Computed properties of CoCu2Pd3In6 (P2/m)

CoCu2Pd3In6 was built from CoAuIn2 (Cmmm; itself made from NiIn by substitution) by replacing 66.7% of the Co by Cu in an ordered pattern, then replacing Au by Pd.

We optimised the atoms and lattice with plane-wave PBE, keeping the symmetry. For comparison we relaxed it with the machine-learned potential PET-OMat-S.

Computing times, on virtual CPUs of a shared Intel Xeon (Granite Rapids) server
Method | k-points | One run
PBE | 6×6×3 | 78 s on 12 CPUs
r2SCAN | 6×6×3 | 3.2 min on 4 CPUs
PET-OMat-S | n/a | under 1 s on 1 CPU
One run is the wall time to compute the 12-atom cell from scratch, at fixed geometry with those k-points, plus any analysis of its bands, orbitals and charges, which differs between methods.

The density of states is a broadened average over interpolated bands, and can be 20% or more from the value at the Fermi level itself. Bulk CoCu2Pd3In6 was computed with parallel spins. At its relaxed geometry under PBE, the lower of two antiparallel starts ends within 15 meV per magnetic atom, so the true order is left open.

Monoclinic, P2/m (No. 10), with a = 5.402 Å, b = 9.065 Å, c = 5.541 Å, β = 118.9°
Cu 1c (0, 0, 1/2), 1h (1/2, 1/2, 1/2)
Co 1d (1/2, 0, 0)
In 4o (0.661, 0.245, 0.317), 1a (0, 0, 0), 1b (0, 1/2, 0)
Pd 1g (1/2, 0, 1/2), 1f (0, 1/2, 1/2), 1e (1/2, 1/2, 0)

Property | Method and value
Formation energy (eV/atom) | PBE gives −0.244, PET-OMat-S gives −0.245
Spin moment per atom (μB) | PBE gives 0.04
Volume per atom (Å³) | PBE gives 19.80, PET-OMat-S gives 19.80
Bulk modulus (GPa) | PET-OMat-S gives 89
Density of states within 0.4 eV of E_F (states/eV per atom) | PBE gives 0.47

It has no band gap in PBE.

At 0 K, PET-OMat-S finds no imaginary vibration in a supercell of 48 atoms.